Crystal record: Mg2YSbO6 (R3)

This crystal was derived from Mg2ScSbO6 (R3) by replacing Sc by Y.

Method
Structure relaxed by r2SCAN in the program VASP. Relaxed separately: the hybrid HSE06 (VASP), PBEsol (VASP) and the machine-learned potential SevenNet-0.

Computing times, on virtual CPUs of a shared Intel Xeon server
Method | k-points | One run
r2SCAN (VASP) | 6×6×6 | 3.5 min on 1 CPU
PBEsol (VASP) | 6×6×6 | 91 s on 1 CPU
LAK (VASP) | 6×6×6 | 3.9 min on 2 CPUs
DD-PBE0 (VASP) | 3×3×3 | 5 min on 4 CPUs
HSE06 (VASP) | 3×3×3 | 4.1 min on 16 CPUs
SevenNet-0 | n/a | under 1 s on 1 CPU
One run is the wall time to compute the 10-atom cell from scratch, at fixed geometry with those k-points, plus any analysis of its bands, orbitals and charges, which differs between methods. One run of DD-PBE0 (VASP) leaves out the run for its permittivity. Semilocal runs correct the energies, forces and stresses of HSE06 (VASP) for a coarse k-mesh, and a single run's time leaves them out.

Spin-orbit coupling is left out of the properties listed below, though the crystal holds Sb. The HSE06 k-mesh is coarse, which can put its gap about 0.05 eV off.

Structure
{"space_group": "R3 (No. 146, hexagonal axes)", "abc_angstrom": [5.307, 5.307, 14.322], "angles": [90, 90, 120], "sites": [["O", "9b", 0.3266, 0.0152, 0.1008], ["O", "9b", 0.0354, 0.6406, 0.2754], ["Mg", "3a", 0, 0, 0.003], ["Mg", "3a", 0, 0, 0.4956], ["Y", "3a", 0, 0, 0.2156], ["Sb", "3a", 0, 0, 0.7016]]}

Y has 6 O at 2.18 to 2.36 Å; Mg has 6 O at 2.01 to 2.22 Å; Sb has 6 O at 1.99 to 2.02 Å.

Properties
Property | r2SCAN | HSE06 | PBEsol | SevenNet-0
Band gap (eV) | 4.18 | 5.36 | 3.35 | n/a
Formation energy (eV/atom) | −2.812 | −2.639 | −2.625 | −2.537
Volume per atom (Å³) | 11.65 | 11.64 | 11.67 | 12.13
Mean static permittivity | n/a | n/a | 12.0 | n/a
Bulk modulus (GPa) | 152 | n/a | 146 | 142
Harmonic-mean electron mass (m_e) | 0.458 | 0.432 | 0.427 | n/a
Mean electronic permittivity | n/a | n/a | 3.82 | n/a

In r2SCAN the gap is indirect; the valence edge is mainly O p; the conduction edge is mainly O p, Sb s and O s.

Stability
At 0 K, PBEsol finds no imaginary vibration at the zone centre.